Relaxed structures: TiTaVSi6

In TiTaVSi6, a fraction x of the V atoms was replaced by Nb. Every composition used one cell of 18 atoms with 2 of these sites, and the atoms and the lattice relaxed.

Ti2Ta2NbVSi12 (C2), relaxed in PBEsol (VASP):
{"group": "C2", "cell": {"a": 9.396, "b": 13.027, "c": 4.714, "beta": 120.08}, "sites": [["Nb", "2a", 0, 0.583, 0], ["Si", "4c", 0.0856, 0.9188, 0.8385], ["Si", "4c", 0.0888, 0.4152, 0.8363], ["Si", "4c", 0.1634, 0.085, 0.672], ["Si", "4c", 0.1666, 0.2465, 0.1541], ["Si", "4c", 0.1716, 0.5846, 0.6782], ["Si", "4c", 0.1723, 0.7499, 0.1558], ["Ta", "4c", 0.2497, 0.9163, 0.5021], ["Ti", "2b", 0, 0.2509, 0.5], ["Ti", "2b", 0, 0.7507, 0.5], ["V", "2a", 0, 0.0828, 0]]}

TiTaNbSi6 (P2), relaxed in r2SCAN (VASP):
{"group": "P2", "cell": {"a": 4.752, "b": 6.563, "c": 4.768, "beta": 119.87}, "sites": [["Nb", "1d", 0.5, 0.334, 0.5], ["Si", "2e", 0.1556, 0.0004, 0.3106], ["Si", "2e", 0.1644, 0.331, 0.8408], ["Si", "2e", 0.3228, 0.6685, 0.1592], ["Ta", "1b", 0, 0.6669, 0.5], ["Ti", "1c", 0.5, 0.9992, 0]]}

TiTaNbSi6 (P2), relaxed in PBEsol (VASP):
{"group": "P2", "cell": {"a": 4.73, "b": 6.556, "c": 4.746, "beta": 119.89}, "sites": [["Nb", "1d", 0.5, 0.3341, 0.5], ["Si", "2e", 0.1574, 0.0006, 0.3139], ["Si", "2e", 0.1653, 0.3305, 0.8401], ["Si", "2e", 0.3246, 0.6689, 0.16], ["Ta", "1b", 0, 0.6667, 0.5], ["Ti", "1c", 0.5, 0.9992, 0]]}
